Relaxed structures: Ba8Pd3Cu

In Ba8Pd3Cu, one Pd atom in 6 was replaced by Li or Pt. All runs used one cell of 24 atoms, in which the atoms and the lattice relaxed.

Ba8Pd3Cu (R-3m), relaxed in r2SCAN:
{"group": "R-3m", "cell": {"a": 9.266, "c": 22.774}, "sites": [["Ba", "6c", 0, 0, 0.2429], ["Ba", "18h", 0.0062, 0.5031, 0.7575], ["Cu", "3b", 0, 0, 0.5], ["Pd", "9d", 0, 0.5, 0.5]]}

Ba8Pd3Cu (R-3m), relaxed in PBEsol:
{"group": "R-3m", "cell": {"a": 9.078, "c": 21.753}, "sites": [["Ba", "6c", 0, 0, 0.2446], ["Ba", "18h", 0.0054, 0.5027, 0.756], ["Cu", "3b", 0, 0, 0.5], ["Pd", "9d", 0, 0.5, 0.5]]}

Ba8Pd3Cu (R-3m), relaxed in HSE06:
{"group": "R-3m", "cell": {"a": 9.347, "c": 22.818}, "sites": [["Ba", "6c", 0, 0, 0.243], ["Ba", "18h", 0.0083, 0.5041, 0.7569], ["Cu", "3b", 0, 0, 0.5], ["Pd", "9d", 0, 0.5, 0.5]]}

Li substituting for Pd in Ba8Pd3Cu (R-3m), 1 in 6, relaxed in r2SCAN:
{"group": "C2/m", "cell": {"a": 16.359, "b": 9.341, "c": 16.036, "beta": 109.99}, "sites": [["Ba", "4i", 0.1291, 0.5, 0.3874], ["Ba", "4i", 0.1308, 0.5, 0.8857], ["Ba", "4i", 0.1315, 0, 0.3842], ["Ba", "4i", 0.137, 0, 0.8787], ["Ba", "8j", 0.1227, 0.2538, 0.6111], ["Ba", "8j", 0.134, 0.2634, 0.122], ["Cu", "2b", 0, 0.5, 0], ["Cu", "2c", 0, 0, 0.5], ["Li", "2a", 0, 0, 0], ["Pd", "2d", 0, 0.5, 0.5], ["Pd", "4e", 0.25, 0.25, 0], ["Pd", "4f", 0.25, 0.25, 0.5]]}

Li substituting for Pd in Ba8Pd3Cu (R-3m), 1 in 6, relaxed in PBEsol:
{"group": "C2/m", "cell": {"a": 15.989, "b": 9.137, "c": 15.399, "beta": 110.28}, "sites": [["Ba", "4i", 0.1284, 0.5, 0.3849], ["Ba", "4i", 0.13, 0.5, 0.8831], ["Ba", "4i", 0.1305, 0, 0.3824], ["Ba", "4i", 0.1365, 0, 0.8767], ["Ba", "8j", 0.1233, 0.2534, 0.6134], ["Ba", "8j", 0.1339, 0.2646, 0.1234], ["Cu", "2b", 0, 0.5, 0], ["Cu", "2c", 0, 0, 0.5], ["Li", "2a", 0, 0, 0], ["Pd", "2d", 0, 0.5, 0.5], ["Pd", "4e", 0.25, 0.25, 0], ["Pd", "4f", 0.25, 0.25, 0.5]]}

Li substituting for Pd in Ba8Pd3Cu (R-3m), 1 in 6, relaxed in HSE06:
{"group": "C2/m", "cell": {"a": 16.488, "b": 9.422, "c": 16.159, "beta": 109.84}, "sites": [["Ba", "4i", 0.1295, 0.5, 0.3875], ["Ba", "4i", 0.1323, 0.5, 0.8852], ["Ba", "4i", 0.1328, 0, 0.3843], ["Ba", "4i", 0.1373, 0, 0.8797], ["Ba", "8j", 0.1232, 0.256, 0.6115], ["Ba", "8j", 0.1342, 0.2612, 0.1216], ["Cu", "2b", 0, 0.5, 0], ["Cu", "2c", 0, 0, 0.5], ["Li", "2a", 0, 0, 0], ["Pd", "2d", 0, 0.5, 0.5], ["Pd", "4e", 0.25, 0.25, 0], ["Pd", "4f", 0.25, 0.25, 0.5]]}

Pt substituting for Pd in Ba8Pd3Cu (R-3m), 1 in 6, relaxed in r2SCAN:
{"group": "C2/m", "cell": {"a": 16.034, "b": 9.259, "c": 16.103, "beta": 109.38}, "sites": [["Ba", "4i", 0.1269, 0.5, 0.3867], ["Ba", "4i", 0.1284, 0, 0.8855], ["Ba", "4i", 0.1318, 0.5, 0.8864], ["Ba", "4i", 0.132, 0, 0.3869], ["Ba", "8j", 0.1215, 0.2575, 0.6128], ["Ba", "8j", 0.1228, 0.2454, 0.114], ["Cu", "2b", 0, 0.5, 0], ["Cu", "2c", 0, 0, 0.5], ["Pd", "2a", 0, 0, 0], ["Pd", "4e", 0.25, 0.25, 0], ["Pd", "4f", 0.25, 0.25, 0.5], ["Pt", "2d", 0, 0.5, 0.5]]}

Pt substituting for Pd in Ba8Pd3Cu (R-3m), 1 in 6, relaxed in PBEsol:
{"group": "C2/m", "cell": {"a": 15.715, "b": 9.075, "c": 15.438, "beta": 109.83}, "sites": [["Ba", "4i", 0.1262, 0.5, 0.3841], ["Ba", "4i", 0.1276, 0, 0.8831], ["Ba", "4i", 0.1308, 0.5, 0.8844], ["Ba", "4i", 0.131, 0, 0.3848], ["Ba", "8j", 0.1221, 0.2567, 0.6151], ["Ba", "8j", 0.1233, 0.2458, 0.1161], ["Cu", "2b", 0, 0.5, 0], ["Cu", "2c", 0, 0, 0.5], ["Pd", "2a", 0, 0, 0], ["Pd", "4e", 0.25, 0.25, 0], ["Pd", "4f", 0.25, 0.25, 0.5], ["Pt", "2d", 0, 0.5, 0.5]]}

Pt substituting for Pd in Ba8Pd3Cu (R-3m), 1 in 6, relaxed in HSE06:
{"group": "C2/m", "cell": {"a": 16.164, "b": 9.339, "c": 16.139, "beta": 109.53}, "sites": [["Ba", "4i", 0.1264, 0, 0.8866], ["Ba", "4i", 0.1283, 0.5, 0.3853], ["Ba", "4i", 0.1326, 0, 0.3857], ["Ba", "4i", 0.1328, 0.5, 0.8863], ["Ba", "8j", 0.1218, 0.2401, 0.1133], ["Ba", "8j", 0.1237, 0.2563, 0.6149], ["Cu", "2b", 0, 0.5, 0], ["Cu", "2c", 0, 0, 0.5], ["Pd", "2d", 0, 0.5, 0.5], ["Pd", "4e", 0.25, 0.25, 0], ["Pd", "4f", 0.25, 0.25, 0.5], ["Pt", "2a", 0, 0, 0]]}
